Relaxed structures: Cs2ThBr5I

One point defect at a time was put into Cs2ThBr5I: I-on-Br antisite (5-fold site); Br vacancy (3-fold site). The perfect cell has 36 atoms. Its lattice was held, and the atoms relaxed.

Cs2ThBr5I (I4mm), relaxed in r2SCAN+D3(BJ)-ATM:
{"group": "I4mm", "cell": {"a": 8.006, "c": 11.482}, "sites": [["Br", "2a", 0, 0, 0.9976], ["Br", "8c", 0.25, 0.25, 0.7449], ["Cs", "4b", 0, 0.5, 0.4994], ["I", "2a", 0, 0, 0.4824], ["Th", "2a", 0, 0, 0.7505]]}

A neutral I-on-Br antisite (5-fold site) in Cs2ThBr5I (I4mm), 36-atom cell, relaxed in HSE06:
{"group": "I4mm", "cell": {"a": 11.609, "c": 23.567}, "sites": [["Br", "2a", 0, 0, 0.0045], ["Br", "4b", 0, 0.5, 0.2546], ["Br", "8d", 0, 0.2432, 0.6305], ["Br", "8d", 0, 0.2434, 0.1264], ["Br", "8d", 0, 0.2565, 0.8778], ["Br", "8d", 0, 0.2569, 0.3749], ["Cs", "8c", 0.2466, 0.2466, 0.9999], ["Cs", "8c", 0.2496, 0.2496, 0.2504], ["I", "2a", 0, 0, 0.2557], ["I", "2a", 0, 0, 0.4984], ["I", "2a", 0, 0, 0.7595], ["I", "4b", 0, 0.5, 0.0059], ["Th", "2a", 0, 0, 0.1249], ["Th", "2a", 0, 0, 0.6291], ["Th", "4b", 0, 0.5, 0.3746]]}

A neutral I-on-Br antisite (5-fold site) in Cs2ThBr5I (I4mm), 36-atom cell, relaxed in PBEsol:
{"group": "I4mm", "cell": {"a": 11.242, "c": 22.779}, "sites": [["Br", "2a", 0, 0, 0.0011], ["Br", "4b", 0, 0.5, 0.2509], ["Br", "8d", 0, 0.2497, 0.6301], ["Br", "8d", 0, 0.2499, 0.127], ["Br", "8d", 0, 0.2501, 0.8783], ["Br", "8d", 0, 0.2505, 0.3751], ["Cs", "8c", 0.2469, 0.2469, 0.0001], ["Cs", "8c", 0.2496, 0.2496, 0.2503], ["I", "2a", 0, 0, 0.2587], ["I", "2a", 0, 0, 0.4946], ["I", "2a", 0, 0, 0.7621], ["I", "4b", 0, 0.5, 0.0089], ["Th", "2a", 0, 0, 0.1248], ["Th", "2a", 0, 0, 0.6285], ["Th", "4b", 0, 0.5, 0.3744]]}

A neutral I-on-Br antisite (5-fold site) in Cs2ThBr5I (I4mm), 36-atom cell, relaxed in r2SCAN:
{"group": "I4mm", "cell": {"a": 11.452, "c": 23.223}, "sites": [["Br", "2a", 0, 0, 0.0024], ["Br", "4b", 0, 0.5, 0.2522], ["Br", "8d", 0, 0.2474, 0.6302], ["Br", "8d", 0, 0.2475, 0.1268], ["Br", "8d", 0, 0.2524, 0.878], ["Br", "8d", 0, 0.253, 0.3748], ["Cs", "8c", 0.2464, 0.2464, 0.0004], ["Cs", "8c", 0.2497, 0.2497, 0.2506], ["I", "2a", 0, 0, 0.2575], ["I", "2a", 0, 0, 0.496], ["I", "2a", 0, 0, 0.761], ["I", "4b", 0, 0.5, 0.0076], ["Th", "2a", 0, 0, 0.1249], ["Th", "2a", 0, 0, 0.6286], ["Th", "4b", 0, 0.5, 0.3744]]}

A neutral I-on-Br antisite (5-fold site) in Cs2ThBr5I (I4mm), 36-atom cell, relaxed in r2SCAN+D3(BJ)-ATM:
{"group": "I4mm", "cell": {"a": 11.322, "c": 22.964}, "sites": [["Br", "2a", 0, 0, 0.001], ["Br", "4b", 0, 0.5, 0.2507], ["Br", "8d", 0, 0.2499, 0.63], ["Br", "8d", 0, 0.2499, 0.1271], ["Br", "8d", 0, 0.25, 0.8782], ["Br", "8d", 0, 0.2506, 0.3748], ["Cs", "8c", 0.2466, 0.2466, 0.0007], ["Cs", "8c", 0.2497, 0.2497, 0.2507], ["I", "2a", 0, 0, 0.2584], ["I", "2a", 0, 0, 0.4947], ["I", "2a", 0, 0, 0.7618], ["I", "4b", 0, 0.5, 0.0085], ["Th", "2a", 0, 0, 0.1247], ["Th", "2a", 0, 0, 0.6284], ["Th", "4b", 0, 0.5, 0.3741]]}

A neutral Br vacancy (3-fold site) in Cs2ThBr5I (I4mm), 36-atom cell, spin-polarized, relaxed in HSE06:
35
Lattice="-8.2089 -8.2089 0 8.2089 -8.2089 0 0 8.2089 11.7833" pbc="T T T"
Cs -0.139 -12.411 0.096
Cs -4.202 -8.348 0.096
I -4.32 -4.32 0.129
Br -8 -8 0.198
Br 0.678 -7.531 0.156
I 3.813 -4.396 0.165
Br -1.993 -1.993 2.642
Th 0.022 -8.187 2.819
Br -1.993 -10.202 2.886
Br 2.198 -9.985 2.885
Br -1.776 -6.011 2.885
Br 6.189 -6.223 3.039
Br 1.986 -2.02 3.039
Th -0.022 -0.022 3.027
Br -6.241 -6.241 3.394
I -0.182 -8.39 5.945
Cs 3.878 -8.177 5.867
Cs 0.032 -4.331 5.867
Cs 8.065 -4.186 5.941
Cs 4.023 -0.144 5.941
Br 4.106 -4.103 5.995
Br -3.694 -3.694 6.106
I -0.298 -0.298 6.072
Br 2.183 2.183 8.381
Br 2.036 -6.173 8.686
Th 4.025 -4.184 8.836
Br -2.073 -6.075 8.943
Th -4.059 -4.059 8.885
Br -6.075 -2.073 8.943
Br 2.081 -2.14 8.879
Br -2.14 2.081 8.879
Br 6.035 -2.174 8.988
Br -2.096 -2.096 9.46
Cs 4.259 -0.149 11.692
Cs -0.149 4.259 11.692

A neutral Br vacancy (3-fold site) in Cs2ThBr5I (I4mm), 36-atom cell, spin-polarized, relaxed in PBEsol:
35
Lattice="-7.9493 -7.9493 0 7.9493 -7.9493 0 0 7.9493 11.3894" pbc="T T T"
Cs -0.076 -12.022 0.045
Cs -4.073 -8.025 0.045
Br -7.848 -7.848 0.077
Br 0.618 -7.332 0.08
I 3.756 -4.194 0.234
I -4.093 -4.093 0.191
Th -0.065 -8.014 2.699
Br -1.992 -1.992 2.71
Br 2.106 -9.785 2.811
Br -1.836 -5.843 2.811
Br 5.932 -5.99 2.927
Br 1.96 -2.017 2.927
Th -0.018 -0.018 2.903
Br -2.041 -9.99 2.987
Br -5.979 -5.979 3.122
Cs 3.866 -7.944 5.713
Cs 0.005 -4.084 5.713
Br 3.904 -4.045 5.707
Cs 7.889 -4.002 5.728
Cs 3.947 -0.06 5.728
I -0.056 -8.006 5.799
Br -3.708 -3.708 5.783
I -0.176 -0.176 5.94
Br 2.037 2.037 8.231
Br 1.932 -6.017 8.532
Th 3.914 -4.035 8.526
Br -1.965 -5.945 8.619
Th -3.946 -3.946 8.578
Br -5.945 -1.965 8.619
Br 1.969 -2.014 8.599
Br 5.913 -2.036 8.574
Br -2.014 1.969 8.599
Br -1.977 -1.977 9.003
Cs 4.145 -0.122 11.312
Cs -0.122 4.145 11.312

A neutral Br vacancy (3-fold site) in Cs2ThBr5I (I4mm), 36-atom cell, spin-polarized, relaxed in r2SCAN:
35
Lattice="-8.0976 -8.0976 0 8.0976 -8.0976 0 0 8.0976 11.6114" pbc="T T T"
Cs -0.061 -12.199 0.035
Cs -4.101 -8.158 0.035
Br -7.995 -7.995 0.092
Br 0.351 -7.747 0.051
I 3.828 -4.27 0.232
I -4.158 -4.158 0.164
Br -2.016 -10.113 2.792
Th -0.006 -8.104 2.843
Br -2 -2 2.79
Br 2.145 -9.959 2.932
Br -1.862 -5.953 2.932
Th -0.005 -0.005 2.936
Br 6.084 -6.1 2.985
Br 1.998 -2.013 2.985
Br -6.096 -6.096 3.142
Cs 3.976 -8.098 5.819
Cs 0 -4.122 5.819
Br 4.054 -4.044 5.842
Cs 4.015 -0.003 5.83
Cs -0.003 4.015 5.83
Br -3.862 -3.863 5.931
I -0.058 -8.155 5.954
I -0.138 -0.138 6.014
Br 2.059 2.059 8.498
Br 2.012 -6.085 8.663
Th 4.012 -4.085 8.685
Br -2.04 -6.053 8.804
Th -4.046 -4.046 8.762
Br 2.029 -2.064 8.752
Br 6.023 -2.075 8.804
Br -6.053 -2.04 8.804
Br -2.064 2.029 8.752
Br -2.051 -2.051 9.099
Cs 4.125 -0.12 11.557
Cs -0.12 4.125 11.557

A neutral Br vacancy (3-fold site) in Cs2ThBr5I (I4mm), 36-atom cell, spin-polarized, relaxed in r2SCAN+D3(BJ)-ATM:
35
Lattice="-8.0056 -8.0056 0 8.0056 -8.0056 0 0 8.0056 11.4819" pbc="T T T"
Cs -0.034 -12.026 0.032
Br -7.95 -7.95 0.043
Cs -4.021 -8.04 0.032
Br 0.226 -7.78 0.002
I -4.062 -4.062 0.179
I 3.837 -4.169 0.256
Th -0.008 -8.014 2.817
Br -1.997 -1.997 2.835
Br -2.016 -10.021 2.866
Br 2.124 -9.884 2.906
Br 5.988 -6.019 2.946
Br -1.878 -5.881 2.906
Br 1.986 -2.018 2.946
Th -0.003 -0.003 2.884
Br -6.002 -6.002 3.028
Br 3.959 -4.046 5.741
Cs -0.02 -4.029 5.769
Br -3.901 -3.901 5.821
Cs -4.029 -0.02 5.769
Cs 3.997 0.014 5.756
Cs 0.014 3.997 5.756
I 0.007 -7.998 5.914
I -0.075 -0.075 5.958
Br 2.004 2.004 8.507
Br 1.975 -6.031 8.648
Th 3.971 -4.035 8.579
Br 5.979 -2.026 8.645
Br -2.001 -6.005 8.701
Th -4.008 -4.008 8.658
Br -6.005 -2.001 8.701
Br 1.988 -2.019 8.654
Br -2.019 1.988 8.654
Br -2.009 -2.009 8.889
Cs 4.063 -0.087 11.429
Cs -0.087 4.063 11.429
